Relaxed structures: Cd2NF

Films of Cd2NF with (11-20) faces were cut to different thicknesses. Each has the bulk's composition, and bare surfaces. Indices refer to the conventional cell of the ordered crystal (R-3m). On the cubic axes of the simpler crystal in which N and F aren't told apart, (11-20) is of the type {110}. The in-plane lattice was held at the bulk's, and all atoms relaxed.

Cd2NF (R-3m), relaxed in LDA (SIESTA):
{"group": "R-3m", "cell": {"a": 3.417, "c": 16.265}, "sites": [["Cd", "6c", 0, 0, 0.2614], ["F", "3b", 0, 0, 0.5], ["N", "3a", 0, 0, 0]]}

The (11-20) surface of Cd2NF (R-3m), 3.5 Å film, relaxed in PBEsol (VASP):
8
Lattice="5.8924 -0.0043 0 -2.0268 5.6385 0 0 0 14.7269" pbc="T T F"
F 2.946 -0.002 6.547
Cd 0.789 1.546 6.643
Cd 3.076 4.088 6.643
N -1.013 2.819 6.764
N 0 0 7.963
Cd 4.09 1.269 8.084
Cd -0.224 4.366 8.084
F 1.933 2.817 8.18

The (11-20) surface of Cd2NF (R-3m), 3.5 Å film, relaxed in LDA (SIESTA):
8
Lattice="5.7695 -0.0225 0 -2.002 5.5696 0 0 0 14.7269" pbc="T T F"
F 2.885 -0.011 6.55
Cd 0.792 1.499 6.643
Cd 2.976 4.048 6.643
N -1.001 2.785 6.732
N 0 0 7.995
Cd 3.977 1.263 8.084
Cd -0.209 4.284 8.084
F 1.884 2.774 8.177

The (11-20) surface of Cd2NF (R-3m), 5.2 Å film, relaxed in LDA (SIESTA):
12
Lattice="5.7695 -0.0225 0 -2.002 5.5696 0 0 0 16.4539" pbc="T T F"
Cd 0.674 1.408 6.573
N -1.001 2.785 6.641
Cd 3.093 4.139 6.573
F 2.885 -0.011 6.725
N 0 0 8.227
Cd 3.905 1.38 8.227
F 1.884 2.774 8.227
Cd -0.138 4.167 8.227
F 2.885 -0.011 9.729
N -1.001 2.785 9.813
Cd 0.674 1.408 9.881
Cd 3.093 4.139 9.881

The (11-20) surface of Cd2NF (R-3m), 6.9 Å film, relaxed in LDA (SIESTA):
16
Lattice="5.7695 -0.0225 0 -2.002 5.5696 0 0 0 18.1808" pbc="T T F"
Cd 0.691 1.418 6.584
Cd 3.077 4.129 6.584
N -1.001 2.785 6.656
F 2.885 -0.011 6.802
N 0 0 8.176
Cd 3.964 1.405 8.219
Cd -0.196 4.142 8.219
F 1.884 2.774 8.287
F 2.885 -0.011 9.894
Cd 0.805 1.357 9.961
N -1.001 2.785 10.005
Cd 2.963 4.19 9.961
F 1.884 2.774 11.379
N 0 0 11.525
Cd 4.078 1.344 11.596
Cd -0.31 4.203 11.596
